Crystal record: GdPr3Co8P8 (P4/mmm)

The starting structure is that of Pr3LaCo8P8 (P4/mmm), with La replaced by Gd.

Method
VASP relaxed the atoms and the lattice in PBE+U, with PBE PAW potentials (P, Co, Pr_3, Gd), a 520 eV cutoff, Gaussian smearing of 0.1 eV, U = 6 eV on Gd f and 7×7×1 k-points along the computed cell's own vectors. The spins are collinear and spin–orbit coupling is left out, so no moment has an orbital part. An atom's moment is the part within a sphere round it, so the atoms' moments needn't add up to the cell's. In a test, such moments on V to Ni lay typically 0.2 to 0.4 μB from measured ordered moments. In a test, a search of spin orders like the one below ended with antiparallel spins for three in four known antiferromagnets, and with parallel ones for seven in eight ferromagnets.

Computing times, on virtual CPUs of a shared Intel Xeon server
Method | k-points | Work | Runs | Total CPU time
PBE+U (VASP) | 7×7×1 | 1 cell of 20 atoms, relaxed | 10 | 9.2 h
A total includes any relaxation, mostly from another method's geometry, and further runs for band edges, spin states, other properties or references, whose cells and meshes can differ.

The 4f electrons of Pr are frozen in the core, as in Pr³⁺, so no computed moment includes theirs. By Hund's rules the free ion has 3.2 μB, from spin and orbit together, and a crystal's field can lower that. The PBE+U formation energy is against the pure elements, each relaxed by the same method, and has no fitted corrections. In a test on known compounds, such values lay typically 0.05 eV per atom from measured enthalpies, and over 0.18 in one case of ten. It doesn't show whether the crystal is stable against other compounds.

Structure
The crystal is tetragonal (P4/mmm). Its 20-atom cell in POSCAR format:
GdPr3Co8P8
1.0
3.8497 0 0
0 3.8497 0
0 0 20.4442
P Co Pr Gd
8 8 3 1
Direct
0.5 0.5 0.0609
0 0 0.3171
0.5 0.5 0.5728
0 0 0.8279
0 0 0.1721
0.5 0.5 0.4272
0 0 0.6829
0.5 0.5 0.9391
0 0.5 0.1165
0.5 0 0.3722
0 0.5 0.6278
0.5 0 0.8835
0.5 0 0.1165
0 0.5 0.3722
0.5 0 0.6278
0 0.5 0.8835
0.5 0.5 0.2444
0 0 0.5
0.5 0.5 0.7556
0 0 0

Spin moments in μB, without the 4f electrons of Pr, in the same order of atoms:
PBE+U: 0.00 0.02 0.02 0.03 0.03 0.02 0.02 0.00 0.70 0.67 0.67 0.70 0.70 0.67 0.67 0.70 0.05 0.05 0.05 6.90

Results
Net spin moment of the 20-atom cell, without the 4f electrons of Pr: PBE+U gives 13.10 μB
Formation energy: PBE+U gives −0.982 eV/atom
Volume: PBE+U gives 15.15 Å³ per atom

In PBE+U the state given has parallel spins, and no gap or one of under 0.1 eV. Its spins started with sizes of 2.5 μB on Co and 7 μB on Gd. The crystal was first relaxed from a start with the spin of Gd opposed to those of the 3d metals, and two other patterns of signs were then tried at that geometry. The lower lay 2 meV per atom of Co or Gd below the first state, so it was relaxed in its turn and is the one given. The first had antiparallel spins that don't cancel, with a net moment of 1.05 μB for this cell. So small a difference leaves the true order open. The relaxation kept the symmetry of the atoms and their starting spins. Any distortions of under 0.02 Å were then averaged out.